Relaxed structures: CsCl

In CsCl, one Cl atom in 16 was replaced by Se or I. All runs used one cell of 32 atoms, in which the atoms and the lattice relaxed.

Se substituting for Cl in CsCl (Pm-3m), 1 in 16, spin-polarized, relaxed in PBEsol (GPAW):
{"group": "Fm-3m", "cell": {"a": 16.315}, "sites": [["Cl", "4b", 0, 0, 0.5], ["Cl", "8c", 0.25, 0.25, 0.25], ["Cl", "24d", 0, 0.25, 0.25], ["Cl", "24e", 0, 0, 0.2506], ["Cs", "32f", 0.1246, 0.1246, 0.3754], ["Cs", "32f", 0.1269, 0.1269, 0.1269], ["Se", "4a", 0, 0, 0]]}

I substituting for Cl in CsCl (Pm-3m), 1 in 16, relaxed in PBEsol (GPAW):
{"group": "Fm-3m", "cell": {"a": 16.399}, "sites": [["Cl", "4b", 0, 0, 0.5], ["Cl", "8c", 0.25, 0.25, 0.25], ["Cl", "24d", 0, 0.25, 0.25], ["Cl", "24e", 0, 0, 0.2522], ["Cs", "32f", 0.1239, 0.1239, 0.3761], ["Cs", "32f", 0.1292, 0.1292, 0.1292], ["I", "4a", 0, 0, 0]]}
